Relaxed structures: In3GaSb4

The amount of Te in In3GaSb4 was varied, by putting it in place of one Sb atom (site 3 of 4) in cells of 32 and 8 atoms. In each cell the atoms and the lattice relaxed.

Te substituting for Sb (site 3 of 4) in In3GaSb4 (P3m1), 6.25% Te, relaxed in PBEsol (VASP):
{"group": "P3m1", "cell": {"a": 9.123, "c": 14.838}, "sites": [["Ga", "1b", "1/3", "2/3", 0.0005], ["Ga", "3d", 0.345, 0.1725, 0.9988], ["In", "1a", 0, 0, 0.2425], ["In", "1a", 0, 0, 0.7522], ["In", "1b", "1/3", "2/3", 0.499], ["In", "3d", 0.0018, 0.5009, 0.7564], ["In", "3d", 0.3323, 0.1661, 0.5004], ["In", "3d", 0.5002, 0.0004, 0.2445], ["Sb", "1a", 0, 0, 0.4335], ["Sb", "1b", "1/3", "2/3", 0.1803], ["Sb", "1b", "1/3", "2/3", 0.6894], ["Sb", "3d", 0.0011, 0.5006, 0.9467], ["Sb", "3d", 0.3342, 0.1671, 0.1785], ["Sb", "3d", 0.3352, 0.1676, 0.6913], ["Sb", "3d", 0.5004, 0.0007, 0.4351], ["Te", "1a", 0, 0, 0.9479]]}

Te substituting for Sb (site 3 of 4) in In3GaSb4 (P3m1), 25% Te, relaxed in PBEsol (VASP):
8
Lattice="-2.3279 4.032 0 -2.3279 -4.032 0 0 0 14.4738" pbc="T T T"
Sb -2.328 -1.344 2.585
In -2.328 1.344 3.48
Sb -2.328 1.344 6.329
In -2.328 -1.344 7.23
Sb -2.328 -1.344 10.087
In -2.328 1.344 10.916
Te -2.328 1.344 13.759
Ga -2.328 -1.344 14.364
